Relaxed structures: Na2LiS3

Biaxial strain was applied to Na2LiS3 in the (001) plane. Positive strain is tensile. Indices refer to the conventional cell of the ordered crystal (Amm2). On the hexagonal axes of the simpler crystal in which Li and Na aren't told apart, (001) is of the type {11-20}. The atoms and the rest of the lattice relaxed, so that the only stress is the imposed one.

Na2LiS3 (Amm2), unstable to distortion according to a learned potential, relaxed in PBEsol (GPAW):
{"group": "Amm2", "cell": {"a": 5.157, "b": 12.736, "c": 7.336}, "sites": [["Li", "2a", 0, 0, 0.6859], ["Li", "2b", 0.5, 0, 0.3502], ["Na", "4d", 0, 0.1599, 0.1524], ["Na", "4e", 0.5, 0.1797, 0.8262], ["S", "4c", 0.293, 0, 0.9988], ["S", "8f", 0.2087, 0.1533, 0.5022]]}

Na2LiS3 (Amm2), -2% biaxial strain in the (001) plane, relaxed in PBEsol (GPAW):
{"group": "Amm2", "cell": {"a": 5.053, "b": 12.482, "c": 7.427}, "sites": [["Li", "2a", 0, 0, 0.3126], ["Li", "2b", 0.5, 0, 0.65], ["Na", "4d", 0, 0.1608, 0.8438], ["Na", "4e", 0.5, 0.1793, 0.1756], ["S", "4c", 0.2892, 0, 0.0022], ["S", "8f", 0.2126, 0.153, 0.4985]]}

Na2LiS3 (Amm2), -1% biaxial strain in the (001) plane, relaxed in PBEsol (GPAW):
{"group": "Amm2", "cell": {"a": 5.105, "b": 12.609, "c": 7.384}, "sites": [["Li", "2a", 0, 0, 0.3128], ["Li", "2b", 0.5, 0, 0.6484], ["Na", "4d", 0, 0.1602, 0.8456], ["Na", "4e", 0.5, 0.1795, 0.175], ["S", "4c", 0.291, 0, 0.0022], ["S", "8f", 0.2107, 0.1532, 0.4983]]}

Na2LiS3 (Amm2), +1% biaxial strain in the (001) plane, relaxed in PBEsol (GPAW):
{"group": "Amm2", "cell": {"a": 5.208, "b": 12.864, "c": 7.288}, "sites": [["Li", "2a", 0, 0, 0.6844], ["Li", "2b", 0.5, 0, 0.3488], ["Na", "4d", 0, 0.1596, 0.1506], ["Na", "4e", 0.5, 0.1798, 0.8275], ["S", "4c", 0.2949, 0, 0.9996], ["S", "8f", 0.2068, 0.1535, 0.5028]]}

Na2LiS3 (Amm2), +2% biaxial strain in the (001) plane, relaxed in PBEsol (GPAW):
{"group": "Amm2", "cell": {"a": 5.26, "b": 12.991, "c": 7.241}, "sites": [["Li", "2a", 0, 0, 0.6826], ["Li", "2b", 0.5, 0, 0.3474], ["Na", "4d", 0, 0.1592, 0.1488], ["Na", "4e", 0.5, 0.1799, 0.8287], ["S", "4c", 0.2968, 0, 0.0004], ["S", "8f", 0.2049, 0.1537, 0.5035]]}

Na2LiS3 (Amm2), +2% biaxial strain in the (001) plane, other dimensions held, relaxed in PBEsol (GPAW):
{"group": "Amm2", "cell": {"a": 5.26, "b": 12.991, "c": 7.336}, "sites": [["Li", "2a", 0, 0, 0.6814], ["Li", "2b", 0.5, 0, 0.3481], ["Na", "4d", 0, 0.159, 0.1508], ["Na", "4e", 0.5, 0.1792, 0.8273], ["S", "4c", 0.2966, 0, 0.0006], ["S", "8f", 0.205, 0.154, 0.5033]]}
